B2Al3As4Sb (Cm)

This crystal was modelled from Ga2Al3As4Sb (R3m; itself made from AlAs by substitution) by replacing Ga by B.

How was it computed?
We optimised the atoms and lattice with plane-wave PBEsol in GPAW, keeping the symmetry. We then ran the hybrid PBE0 (VASP) on the result. For comparison we relaxed it with the machine-learned potential PET-OMat-S+D3(BJ).

Computing times, on virtual CPUs of a shared server
Method | k-points | One run
PBEsol (GPAW) | 7×7×2 | 2.3 min on 2 CPUs
LAK (VASP) | 7×7×2 | not given
PBE0 (VASP) | 4×4×1 | not given
PET-OMat-S+D3(BJ) | n/a | under 1 s on 1 CPU
One run is the wall time to compute the 10-atom cell from scratch, at fixed geometry with those k-points, plus any analysis of its bands, orbitals and charges, which differs between methods.

The relaxed crystal lies within 0.1 Å of the higher symmetry R3m. In a test of crystals so near a higher symmetry, about one in twenty had stopped over 1 meV per atom short of its minimum. The PBE0 k-mesh misses a band edge, which was reached by a step of 0.17 eV along the PBEsol bands. A review of the runs doubts the band gap from PBE0 (VASP), as the step to a band edge, which was taken from another method's bands, may not hold here. A review of the runs doubts the band gap from PBE0 (VASP), as the k-mesh, or the interpolation on it, may be too coarse.

What does the calculation predict?
Method | Band gap (eV) | Formation energy (eV/atom) | Volume per atom (Å³) | Bulk modulus (GPa)
PBEsol | 0.00 | 0.064 | 20.17 | n/a
PBE0 | 0.48 | n/a | n/a | n/a
PET-OMat-S+D3(BJ) | n/a | 0.075 | 20.04 | 80

It has no band gap in PBEsol.

What is known of its stability?
At 0 K, PET-OMat-S+D3(BJ) finds no imaginary vibration in a supercell of 40 atoms. In PBEsol it is unstable against its elements.

Where are the atoms?
Monoclinic, Cm (No. 8), with a = 6.602 Å, b = 3.816 Å, c = 16.163 Å, β = 97.7°
Al 2a (0.009, 0, 0.0247), 2a (0.605, 0, 0.8143), 2a (0.190, 0, 0.5718)
B 2a (0.794, 0, 0.3835), 2a (0.406, 0, 0.2164)
As 2a (0.656, 0, 0.9658), 2a (0.838, 0, 0.5137), 2a (0.448, 0, 0.3453), 2a (0.060, 0, 0.1784)
Sb 2a (0.245, 0, 0.7360)

B has 4 As at 2.06 to 2.29 Å.